Computed properties of IrAsTe (P21/c)

The starting structure is a calculated one from the Alexandria database (agm003609551).

How was it computed?
r2SCAN: meta-GGA DFT (our DFT code), gave the structure
HSE06: hybrid DFT (VASP), at the r2SCAN geometry
PBEsol: plane-wave DFT (our DFT code), relaxed for itself
PET-OMAD-S: machine-learned potential, relaxed for itself

Computing times, on virtual CPUs of a shared AMD EPYC server
Method | k-points | One run
r2SCAN (our DFT code) | 4×4×4 | 93 s on 1 CPU
r2SCAN (VASP) | 4×4×4 | not given
PBEsol (our DFT code) | 4×4×4 | 63 s on 1 CPU
LAK (VASP) | 4×4×4 | not given
TM (VASP) | 4×4×4 | not given
HSE06 (VASP) | 2×2×2 | not given
PET-OMAD-S | n/a | under 1 s on 1 CPU
One run is the wall time to compute the 12-atom cell from scratch, at fixed geometry with those k-points, plus any analysis of its bands, orbitals and charges, which differs between methods.

Spin-orbit coupling is left out of the properties listed below, though the crystal holds Ir and Te.

Where are the atoms?
data_IrAsTe
_symmetry_space_group_name_H-M 'P21/c'
_symmetry_Int_Tables_number 14
_cell_length_a 6.435
_cell_length_b 6.203
_cell_length_c 6.415
_cell_angle_alpha 90
_cell_angle_beta 104.35
_cell_angle_gamma 90
loop_
_atom_site_label
_atom_site_fract_x
_atom_site_fract_y
_atom_site_fract_z
As1 0.134 0.3697 0.3641
Te1 0.348 0.6239 0.152
Ir1 0.2358 0.0129 0.2457

What is known of its stability?
At 0 K, PBEsol finds no imaginary vibration at the zone centre.

What does the calculation predict?
Band gap (eV): r2SCAN gives 0.32, HSE06 gives 0.73, PBEsol gives 0.13
Formation energy (eV/atom): r2SCAN gives −0.498, PBEsol gives −0.427, PET-OMAD-S gives −0.393
Volume per atom (Å³): r2SCAN gives 20.67, PBEsol gives 20.32, PET-OMAD-S gives 20.52
Bulk modulus (GPa): PBEsol gives 147, PET-OMAD-S gives 134
Harmonic-mean electron mass (m_e): r2SCAN gives 0.457
Harmonic-mean hole mass (m_e): r2SCAN gives 0.29

In r2SCAN the gap is indirect; the valence edge is mainly Te p and As p; the conduction edge is mainly Ir d.